ZrTa4C3 (P63/mmc)

The starting structure is that of Ta4AlC3 (P6_3/mmc), with Al replaced by Zr.

Method
VASP relaxed the cell in r2SCAN, with PBE PAW potentials (C, Zr_sv, Ta_pv), a 520 eV cutoff, Gaussian smearing of 0.1 eV. That geometry also served for the hybrid MN12-SX (VASP) and the hybrid HSE06 (VASP). A copy was also relaxed with the machine-learned potential MACE-MPA-0.

Computing times, on virtual CPUs of a shared AMD EPYC server
Method | k-points | One run
r2SCAN (VASP) | 12×12×1 | not given
r2SCAN (GPAW) | 12×12×1 | 19 min on 8 CPUs
rSCAN (VASP) | 12×12×1 | not given
MN12-SX (VASP) | 12×12×1 | not given
HSE06 (VASP) | 12×12×1 | not given
MACE-MPA-0 | n/a | under 1 s on 1 CPU
One run is the wall time to compute the 16-atom cell from scratch, at fixed geometry with those k-points, plus any analysis of its bands, orbitals and charges, which differs between methods. MN12-SX (VASP) takes its exact exchange from every second k-point along each axis. HSE06 (VASP) takes its exact exchange from every second k-point along each axis.

The formation energy's elemental references include diamond-cubic C. MN12-SX tends to make a metal's bands too wide and its moments too large, so a GGA is often nearer to measurement. HSE06 tends to make a metal's bands too wide and its moments too large, so a GGA is often nearer to measurement. MN12-SX is a screened hybrid meta-GGA of the Minnesota family, fitted to molecules and solids. The density of states is a broadened average over interpolated bands, and can be 20% or more from the value at the Fermi level itself.

Structure
data_ZrTa4C3
_symmetry_space_group_name_H-M 'P63/mmc'
_symmetry_Int_Tables_number 194
_cell_length_a 3.137
_cell_length_b 3.137
_cell_length_c 25.721
_cell_angle_alpha 90
_cell_angle_beta 90
_cell_angle_gamma 120
loop_
_atom_site_label
_atom_site_fract_x
_atom_site_fract_y
_atom_site_fract_z
C1 0.6667 0.3333 0.1018
C2 0 0 0
Zr1 0.3333 0.6667 0.25
Ta1 0 0 0.1489
Ta2 0.3333 0.6667 0.0517

Properties
Property | Method and value
Formation energy (eV/atom) | r2SCAN gives −0.601, MACE-MPA-0 gives −0.531
Bulk modulus (GPa) | MACE-MPA-0 gives 244
Density of states within 0.4 eV of E_F (states/eV per atom) | r2SCAN gives 0.46, MN12-SX gives 0.34, HSE06 gives 0.33

Stability
At 0 K, SOGGA11 in the program VASP finds it unstable against strain.